Ru2CoNiAl4 (P4mm)

This crystal was built from Ru2PtNiAl4 (P4mm; itself made from NiAl by substitution) by replacing Pt by Co.

How was it computed?
Structure relaxed by r2SCAN in our DFT code. Relaxed separately: the hybrid HISS+SOC (our DFT code), PBEsol (our DFT code) and the machine-learned potential PET-OMat-S.

Computing times, on virtual CPUs of a shared AMD EPYC server
Method | k-points | One run
r2SCAN (our DFT code) | 13×13×4 | 81 s on 1 CPU
PBEsol (our DFT code) | 13×13×4 | 51 s on 1 CPU
r2SCAN (our DFT code, second run) | 13×13×4 | 40 s on 1 CPU
TM (VASP) | 13×13×4 | not given
HISS+SOC (our DFT code) | 11×11×3 | 2 min on 16 CPUs
PET-OMat-S | n/a | under 1 s on 1 CPU
PBEsol+DMFT (w2dynamics) | 14×14×4 | not given
One run is the wall time to compute the 8-atom cell from scratch, at fixed geometry with those k-points, plus any analysis of its bands, orbitals and charges, which differs between methods. DMFT's k-points and times are for primitive cells, which can have fewer atoms, and one run covers its bands and all the iterations of its loop.

The properties listed below are for a state with no moment on Co or Ni. HISS+SOC tends to make a metal's bands too wide and its moments too large, so a GGA is often nearer to measurement. HISS is a doubly range-separated hybrid on PBE, with exact exchange only at middle range. The density of states is a broadened average over interpolated bands, and can be 20% or more from the value at the Fermi level itself.

Where are the atoms?
The crystal is tetragonal (P4mm). Its primitive cell in extended XYZ format, in Å:
8
Lattice="2.9401 0 0 0 2.9401 0 0 0 11.5265" pbc="T T T"
Al 1.47 1.47 1.458
Al 1.47 1.47 4.237
Al 1.47 1.47 7.208
Al 1.47 1.47 10.154
Ni 0 0 0.079
Ru 0 0 5.686
Ru 0 0 8.735
Co 0 0 2.787

What does the calculation predict?
Property | Method and value
Formation energy (eV/atom) | r2SCAN gives −0.668, PBEsol gives −0.641, PET-OMat-S gives −0.636
Volume per atom (Å³) | r2SCAN gives 12.45, HISS+SOC gives 12.24, PBEsol gives 12.40, PET-OMat-S gives 12.76
Bulk modulus (GPa) | r2SCAN gives 200, PBEsol gives 198, PET-OMat-S gives 176
Density of states at E_F (states/eV per atom) | r2SCAN gives 0.48, HISS+SOC gives 0.21, PBEsol gives 0.56
Shear modulus (GPa) | r2SCAN gives 119, PBEsol gives 110, PET-OMat-S gives 96
Debye temperature from elasticity (K) | r2SCAN gives 583, PBEsol gives 560, PET-OMat-S gives 525

It has no band gap in r2SCAN. It has none in HISS+SOC either. RPA@r2SCAN in the program VASP has no result, as it didn't converge within the allowed steps. Dynamical mean-field theory (PBEsol+DMFT in w2dynamics; U = 7.3 eV and J = 0.88 eV on Co d; U = 8.5 eV and J = 0.93 eV on Ni d; U = 4.7 eV and J = 0.62 eV on Ru d) describes the paramagnet at 600 K. Such results depend on U and J. The paramagnet is a Fermi liquid. It has a mass enhancement of 1.2 and no large unscreened d moment.

What is known of its stability?
At 0 K, PBEsol finds no imaginary vibration at the zone centre.